Relaxed structures: Nb2GaC

Films of Nb2GaC with (10-10) faces were cut to different thicknesses. Each has the bulk's composition, and bare surfaces. Indices refer to the conventional cell of the ordered crystal (P63/mmc). The in-plane lattice was held at the bulk's, and all atoms relaxed.

Nb2GaC (P63/mmc), relaxed in LDA (GPAW):
{"group": "P6_3/mmc", "cell": {"a": 3.094, "c": 13.328}, "sites": [["C", "2a", 0, 0, 0], ["Ga", "2d", "1/3", "2/3", 0.75], ["Nb", "4f", "1/3", "2/3", 0.0901]]}

The (10-10) surface of Nb2GaC (P63/mmc), 5.4 Å film, relaxed in LDA (GPAW):
16
Lattice="3.0942 0 0 0 13.3281 0 0 0 17.4663" pbc="T T F"
Ga 0 9.996 6.081
Nb 0 1.874 7.093
Nb 0 4.79 7.093
C 1.547 0.482 7.4
C 1.547 6.182 7.4
Nb 0 7.607 7.878
Nb 0 12.385 7.878
Ga 1.547 9.996 8.233
Ga 0 3.332 9.233
Nb 1.547 0.943 9.589
Nb 1.547 5.721 9.589
C 0 7.146 10.066
C 0 12.846 10.066
Nb 1.547 8.538 10.374
Nb 1.547 11.454 10.374
Ga 1.547 3.332 11.386

The (10-10) surface of Nb2GaC (P63/mmc), 8.0 Å film, relaxed in LDA (GPAW):
24
Lattice="3.0942 0 0 0 13.3281 0 0 0 20.1461" pbc="T T F"
Ga 0 9.996 6.669
Nb 0 1.643 6.778
Nb 0 5.021 6.778
C 1.547 0.321 7.286
C 1.547 6.343 7.286
Nb 0 7.603 8.087
Nb 0 12.389 8.087
Ga 0 3.332 8.709
Ga 1.547 9.996 8.95
Nb 1.547 1.237 9.348
Nb 1.547 5.427 9.348
C 0 0 10.073
C 0 6.664 10.073
Nb 1.547 7.901 10.798
Nb 1.547 12.091 10.798
Ga 1.547 3.332 11.196
Ga 0 9.996 11.437
Nb 0 0.939 12.059
Nb 0 5.725 12.059
C 1.547 6.985 12.86
C 1.547 13.007 12.86
Nb 0 8.307 13.369
Nb 0 11.685 13.369
Ga 0 3.332 13.477

The (10-10) surface of Nb2GaC (P63/mmc), 10.7 Å film, relaxed in LDA (GPAW):
32
Lattice="3.0942 0 0 0 13.3281 0 0 0 22.8259" pbc="T T F"
Nb 0 1.457 6.707
Nb 0 5.207 6.707
Ga 0 9.996 6.721
C 1.547 0.176 7.274
C 1.547 6.488 7.274
Nb 0 7.692 8.169
Nb 0 12.3 8.169
Ga 0 3.332 8.489
Ga 1.547 9.996 9.08
Nb 1.547 1.224 9.256
Nb 1.547 5.44 9.256
C 0 0.01 10.086
C 0 6.654 10.086
Nb 1.547 7.859 10.911
Nb 1.547 12.133 10.911
Ga 1.547 3.332 11.021
Ga 0 9.996 11.805
Nb 0 1.195 11.915
Nb 0 5.469 11.915
C 1.547 6.674 12.74
C 1.547 13.318 12.74
Nb 0 7.888 13.57
Nb 0 12.104 13.57
Ga 0 3.332 13.746
Ga 1.547 9.996 14.337
Nb 1.547 1.028 14.657
Nb 1.547 5.636 14.657
C 0 6.84 15.552
C 0 13.152 15.552
Ga 1.547 3.332 16.105
Nb 1.547 8.121 16.119
Nb 1.547 11.871 16.119

The (10-10) surface of Nb2GaC (P63/mmc), 13.4 Å film, relaxed in LDA (GPAW):
40
Lattice="3.0942 0 0 0 13.3281 0 0 0 25.5057" pbc="T T F"
Nb 0 1.455 6.709
Nb 0 5.209 6.709
Ga 0 9.996 6.698
C 1.547 0.173 7.265
C 1.547 6.491 7.265
Nb 0 7.701 8.158
Nb 0 12.292 8.158
Ga 0 3.332 8.512
Ga 1.547 9.996 9.066
Nb 1.547 1.204 9.256
Nb 1.547 5.461 9.256
C 0 6.703 10.073
C 0 13.289 10.073
Nb 1.547 7.893 10.946
Nb 1.547 12.099 10.946
Ga 1.547 3.332 11.01
Nb 0 1.18 11.867
Nb 0 5.484 11.867
Ga 0 9.996 11.883
C 1.547 0 12.753
C 1.547 6.664 12.753
Ga 0 3.332 13.623
Nb 0 7.844 13.638
Nb 0 12.148 13.638
Ga 1.547 9.996 14.496
Nb 1.547 1.229 14.56
Nb 1.547 5.435 14.56
C 0 0.039 15.432
C 0 6.625 15.432
Nb 1.547 7.868 16.25
Nb 1.547 12.125 16.25
Ga 1.547 3.332 16.44
Ga 0 9.996 16.994
Nb 0 1.037 17.347
Nb 0 5.628 17.347
C 1.547 6.837 18.24
C 1.547 13.155 18.24
Ga 0 3.332 18.808
Nb 0 8.119 18.797
Nb 0 11.873 18.797
